Ru6CoRh (Pm-3)

Ru6CoRh was derived from Ru6CoAg (Pm-3; itself made from Mo3Pt by substitution) by replacing Ag by Cu, then replacing Cu by Rh.

VASP relaxed the cell in r2SCAN, with PBE PAW potentials (Co, Ru_pv, Rh_pv), a 500 eV cutoff, Gaussian smearing of 0.1 eV. A copy was also relaxed with PBEsol (VASP) and the machine-learned potential SevenNet-l3i5.

Computing times, on virtual CPUs of a shared AMD EPYC server
Method | k-points | One run
r2SCAN (VASP) | 8×8×8 | not given
PBEsol (VASP) | 8×8×8 | not given
SevenNet-l3i5 | n/a | under 1 s on 1 CPU
PBEsol+DMFT (w2dynamics) | 10×10×10 | 18 min on 8 CPUs
One run is the wall time to compute the 8-atom cell from scratch, at fixed geometry with those k-points, plus any analysis of its bands, orbitals and charges, which differs between methods. DMFT's k-points and times are for primitive cells, which can have fewer atoms, and one run covers its bands and all the iterations of its loop.

A machine-learned potential finds that this structure, once disturbed, distorts and gains at least 160 meV per atom. In a related crystal, the spin moment per atom still moved on a denser k-mesh. r2SCAN tends to overstate a metal's moments. Optical values are for the mean permittivity over polarisations, from direct transitions, broadened by 0.1 eV or more, and lack excitons, local fields and phonons. They have a k-mesh of their own (12×12×12), which can leave them a few per cent off. Free electrons have Gaussian fillings of 0.2 eV here, and an assumed damping of 0.1 eV. In tests on known metals, the reflectance of orange or red light was typically 5 points off, but up to 30 in coloured ones such as copper and gold. In tests on known crystals, the index and extinction at 193 nm were typically 0.1 off, and at times 0.6. The density of states is a broadened average over interpolated bands, and can be 20% or more from the value at the Fermi level itself. Bulk Ru6CoRh was computed with parallel spins. At its relaxed geometry under PBEsol, one antiparallel start ends within 15 meV per magnetic atom, so the true order is left open. That test may not hold for r2SCAN, which finds much larger moments.

Property | r2SCAN | PBEsol | SevenNet-l3i5
Formation energy (eV/atom) | 0.397 | 0.403 | 0.192
Spin moment per atom (μB) | 0.11 | 0.08 | n/a
Volume per atom (Å³) | 13.66 | 13.35 | 13.71
Reflectance at 589 nm (%) | 75.7 | 79.6 | n/a
Refractive index at 589 nm | 2.37 | 1.94 | n/a
Extinction coefficient at 193 nm | 2.51 | 2.48 | n/a
Density of states at E_F (states/eV per atom) | 1.11 | 1.18 | n/a

It has no band gap in r2SCAN, and the states at the Fermi level are mainly Ru d. Dynamical mean-field theory (PBEsol+DMFT in w2dynamics; U = 7.3 eV and J = 0.88 eV on Co d; U = 4.5 eV and J = 0.67 eV on Rh d; U = 4.7 eV and J = 0.62 eV on Ru d) describes the paramagnet at 600 K. Such results depend on U and J. The paramagnet is a Fermi liquid. It has a mass enhancement of 1.4 and no large unscreened d moment.

At 0 K, SevenNet-l3i5 finds it unstable, with imaginary vibration at the zone centre (down to 63i cm⁻¹). In r2SCAN it is unstable against its elements.

The crystal is cubic, Pm-3 (No. 200), with a = 4.781 Å. Its sites are Co 1a (0, 0, 0); Ru 6f (0, 1/2, 0.247); Rh 1b (1/2, 1/2, 1/2).